Relaxed structures: TiMoS3Se

In TiMoS3Se, every Mo atom was replaced by Nb, Sn or W. Each began in the structure of TiMoS3Se, and the atoms and the lattice relaxed within its symmetry.

TiSnS3Se (P3m1), unstable to distortion according to a learned potential, relaxed in rev-vdW-DF2 (VASP):
{"group": "P3m1", "cell": {"a": 3.526, "c": 23.456}, "sites": [["S", "1a", 0, 0, 0.0523], ["S", "1a", 0, 0, 0.1918], ["S", "1a", 0, 0, 0.5548], ["S", "1b", "1/3", "2/3", 0.4371], ["S", "1b", "1/3", "2/3", 0.8151], ["S", "1b", "1/3", "2/3", 0.9377], ["Se", "1a", 0, 0, 0.7019], ["Se", "1b", "1/3", "2/3", 0.3082], ["Sn", "1b", "1/3", "2/3", 0.1219], ["Sn", "1b", "1/3", "2/3", 0.6235], ["Ti", "1a", 0, 0, 0.3788], ["Ti", "1a", 0, 0, 0.8768]]}

TiWS3Se (P3m1), relaxed in rev-vdW-DF2 (VASP):
{"group": "P3m1", "cell": {"a": 3.272, "c": 24.696}, "sites": [["S", "1a", 0, 0, 0.0598], ["S", "1a", 0, 0, 0.1846], ["S", "1a", 0, 0, 0.5605], ["S", "1b", "1/3", "2/3", 0.4393], ["S", "1b", "1/3", "2/3", 0.8149], ["S", "1b", "1/3", "2/3", 0.938], ["Se", "1a", 0, 0, 0.6915], ["Se", "1b", "1/3", "2/3", 0.3103], ["Ti", "1a", 0, 0, 0.3802], ["Ti", "1a", 0, 0, 0.8766], ["W", "1b", "1/3", "2/3", 0.1222], ["W", "1b", "1/3", "2/3", 0.6222]]}
